Relaxed structures: MgInAlO4

One point defect at a time was put into MgInAlO4: In vacancy; Al-on-In antisite. The perfect cell has 28 atoms. Its lattice was held, and the atoms relaxed.

A neutral Al-on-In antisite in MgInAlO4 (Imma), 28-atom cell, relaxed in r2SCAN (VASP):
{"group": "P2/m", "cell": {"a": 6.127, "b": 5.917, "c": 8.596, "beta": 90.0}, "sites": [["Al", "1f", 0, 0.5, 0.5], ["Al", "4o", 0.2397, 0.2525, 0.2567], ["In", "1a", 0, 0, 0], ["In", "1d", 0.5, 0, 0], ["In", "1h", 0.5, 0.5, 0.5], ["Mg", "2m", 0.243, 0, 0.6158], ["Mg", "2n", 0.2542, 0.5, 0.8747], ["O", "2m", 0.0324, 0, 0.2519], ["O", "2m", 0.4617, 0, 0.2591], ["O", "2n", 0.0194, 0.5, 0.2689], ["O", "2n", 0.4566, 0.5, 0.252], ["O", "4o", 0.2253, 0.2715, 0.4807], ["O", "4o", 0.2485, 0.2499, 0.0295]]}

A neutral Al-on-In antisite in MgInAlO4 (Imma), 28-atom cell, relaxed in PBEsol (VASP):
{"group": "P2/m", "cell": {"a": 6.129, "b": 5.926, "c": 8.615, "beta": 90.0}, "sites": [["Al", "1f", 0, 0.5, 0.5], ["Al", "4o", 0.2401, 0.2524, 0.2564], ["In", "1a", 0, 0, 0], ["In", "1d", 0.5, 0, 0], ["In", "1h", 0.5, 0.5, 0.5], ["Mg", "2m", 0.2437, 0, 0.6164], ["Mg", "2n", 0.2538, 0.5, 0.874], ["O", "2m", 0.032, 0, 0.2517], ["O", "2m", 0.4619, 0, 0.2587], ["O", "2n", 0.0193, 0.5, 0.2688], ["O", "2n", 0.4573, 0.5, 0.252], ["O", "4o", 0.2257, 0.2712, 0.4808], ["O", "4o", 0.2486, 0.2501, 0.0293]]}
